Relaxed structures: AgCuS

Biaxial strain was applied to AgCuS in the (100) plane. Positive strain is tensile. Indices refer to the conventional cell of the ordered crystal (P4/nmm). The atoms and the rest of the lattice relaxed, so that the only stress is the imposed one.

AgCuS (P4/nmm), unstable to distortion according to a learned potential, relaxed in PBEsol (VASP):
{"group": "P4/nmm", "origin": 2, "cell": {"a": 3.907, "c": 6.005}, "sites": [["Ag", "2c", 0.25, 0.25, 0.6635], ["Cu", "2a", 0.25, 0.75, 0], ["S", "2c", 0.25, 0.25, 0.2382]]}

AgCuS (P4/nmm), +1.2% biaxial strain in the (100) plane, relaxed in PBEsol (VASP):
{"group": "Pmmn", "origin": 2, "cell": {"a": 3.845, "b": 3.954, "c": 6.077}, "sites": [["Ag", "2b", 0.25, 0.75, 0.3384], ["Cu", "2a", 0.25, 0.25, 0.0001], ["S", "2b", 0.25, 0.75, 0.7624]]}

AgCuS (P4/nmm), +2.4% biaxial strain in the (100) plane, relaxed in PBEsol (VASP):
{"group": "Pmmn", "origin": 2, "cell": {"a": 3.786, "b": 4.001, "c": 6.149}, "sites": [["Ag", "2b", 0.25, 0.75, 0.3406], ["Cu", "2a", 0.25, 0.25, 0.9992], ["S", "2b", 0.25, 0.75, 0.7631]]}

AgCuS (P4/nmm), +3.6% biaxial strain in the (100) plane, relaxed in PBEsol (VASP):
{"group": "Pmmn", "origin": 2, "cell": {"a": 3.724, "b": 4.048, "c": 6.221}, "sites": [["Ag", "2b", 0.25, 0.75, 0.3456], ["Cu", "2a", 0.25, 0.25, 0.9951], ["S", "2b", 0.25, 0.75, 0.7651]]}

AgCuS (P4/nmm), +3.6% biaxial strain in the (100) plane, other dimensions held, relaxed in PBEsol (VASP):
{"group": "Pmmn", "origin": 2, "cell": {"a": 3.907, "b": 4.048, "c": 6.221}, "sites": [["Ag", "2b", 0.25, 0.75, 0.3394], ["Cu", "2a", 0.25, 0.25, 0.0027], ["S", "2b", 0.25, 0.75, 0.7669]]}
